Relaxed structures: CaMgLa2

Films of CaMgLa2 with (110) faces were cut to different thicknesses. Each has the bulk's composition, and bare surfaces. The in-plane lattice was held at the bulk's, and all atoms relaxed.

CaMgLa2 (P4mm), relaxed in PBEsol:
{"group": "P4mm", "cell": {"a": 3.666, "c": 9.799}, "sites": [["Ca", "1a", 0, 0, 0.0047], ["La", "1a", 0, 0, 0.5446], ["La", "1b", 0.5, 0.5, 0.2965], ["Mg", "1b", 0.5, 0.5, 0.7761]]}

The (110) surface of CaMgLa2 (P4mm), 5.2 Å film, relaxed in r2SCAN:
8
Lattice="10.013 0 0 0 5.3116 0 0 0 15.592" pbc="T T F"
Ca 9.958 2.656 6.324
La 4.491 2.656 6.414
Mg 2.205 0 6.819
La 7.158 0 6.851
La 7.158 2.656 8.741
Mg 2.205 2.656 8.773
La 4.491 0 9.178
Ca 9.958 0 9.268

The (110) surface of CaMgLa2 (P4mm), 5.2 Å film, relaxed in PBEsol:
8
Lattice="9.7968 0 0 0 5.1858 0 0 0 15.592" pbc="T T F"
Ca 9.69 2.593 6.336
La 4.455 2.593 6.425
Mg 2.178 0 6.828
La 6.975 0 6.847
La 6.975 2.593 8.745
Mg 2.178 2.593 8.764
La 4.455 0 9.167
Ca 9.69 0 9.256

The (110) surface of CaMgLa2 (P4mm), 7.8 Å film, relaxed in r2SCAN:
12
Lattice="10.013 0 0 0 5.3116 0 0 0 18.1841" pbc="T T F"
Ca 0.03 2.656 6.371
Mg 2.236 0 6.642
La 4.422 2.656 6.567
La 7.105 0 6.821
Ca 0.01 0 9.092
La 4.551 0 9.092
Mg 2.205 2.656 9.092
La 7.047 2.656 9.092
La 7.105 0 11.363
Mg 2.236 0 11.542
La 4.422 2.656 11.617
Ca 0.03 2.656 11.813

The (110) surface of CaMgLa2 (P4mm), 7.8 Å film, relaxed in PBEsol:
12
Lattice="9.7968 0 0 0 5.1858 0 0 0 18.1841" pbc="T T F"
Ca 9.773 2.593 6.392
Mg 2.212 0 6.711
La 4.424 2.593 6.658
La 6.9 0 6.766
La 4.519 0 9.092
Ca 9.686 0 9.092
Mg 2.134 2.593 9.092
La 6.936 2.593 9.092
La 6.9 0 11.418
Mg 2.212 0 11.473
La 4.424 2.593 11.526
Ca 9.773 2.593 11.792

The (110) surface of CaMgLa2 (P4mm), 10.4 Å film, relaxed in r2SCAN:
16
Lattice="10.013 0 0 0 5.3116 0 0 0 20.7761" pbc="T T F"
Ca 0.003 2.656 6.333
La 4.451 2.656 6.491
Mg 2.253 0 6.642
La 7.096 0 6.79
Mg 2.185 2.656 8.973
La 7.103 2.656 8.972
Ca 0.003 0 9.092
La 4.504 0 9.167
La 4.504 2.656 11.609
Ca 0.003 2.656 11.684
Mg 2.185 0 11.803
La 7.103 0 11.804
La 7.096 2.656 13.986
Mg 2.253 2.656 14.134
La 4.451 0 14.285
Ca 0.003 0 14.443

The (110) surface of CaMgLa2 (P4mm), 10.4 Å film, relaxed in PBEsol:
16
Lattice="9.7968 0 0 0 5.1858 0 0 0 20.7761" pbc="T T F"
Ca 9.757 2.593 6.394
La 4.42 2.593 6.583
Mg 2.226 0 6.735
La 6.903 0 6.783
Mg 2.14 2.593 9.035
La 6.95 2.593 9.019
Ca 9.722 0 9.102
La 4.477 0 9.201
La 4.477 2.593 11.575
Mg 2.14 0 11.741
Ca 9.722 2.593 11.674
La 6.95 0 11.757
Mg 2.226 2.593 14.041
La 6.903 2.593 13.993
La 4.42 0 14.193
Ca 9.757 0 14.382

The (110) surface of CaMgLa2 (P4mm), 13.0 Å film, relaxed in r2SCAN:
20
Lattice="10.013 0 0 0 5.3116 0 0 0 23.3681" pbc="T T F"
Ca 0.02 2.656 6.327
La 4.437 2.656 6.487
Mg 2.238 0 6.613
La 7.114 0 6.694
Mg 2.218 2.656 9.001
La 7.046 2.656 8.958
La 4.551 0 9.092
Ca 10.001 0 9.076
Mg 2.189 0 11.684
La 7.117 0 11.684
Ca 0.017 2.656 11.684
La 4.448 2.656 11.684
La 4.551 0 14.276
Ca 10.001 0 14.292
Mg 2.218 2.656 14.367
La 7.046 2.656 14.41
La 7.114 0 16.674
Mg 2.238 0 16.756
La 4.437 2.656 16.882
Ca 0.02 2.656 17.041

The (110) surface of CaMgLa2 (P4mm), 13.0 Å film, relaxed in PBEsol:
20
Lattice="9.7968 0 0 0 5.1858 0 0 0 23.3681" pbc="T T F"
Ca 9.759 2.593 6.414
La 4.441 2.593 6.596
Mg 2.232 0 6.726
La 6.879 0 6.727
Ca 9.71 0 9.098
Mg 2.179 2.593 9.059
La 6.894 2.593 9.056
La 4.498 0 9.161
Mg 2.145 0 11.684
La 6.964 0 11.684
La 4.426 2.593 11.684
Ca 9.769 2.593 11.684
La 4.498 0 14.208
Ca 9.71 0 14.271
Mg 2.179 2.593 14.309
La 6.894 2.593 14.312
Mg 2.232 0 16.642
La 6.879 0 16.641
La 4.441 2.593 16.772
Ca 9.759 2.593 16.954
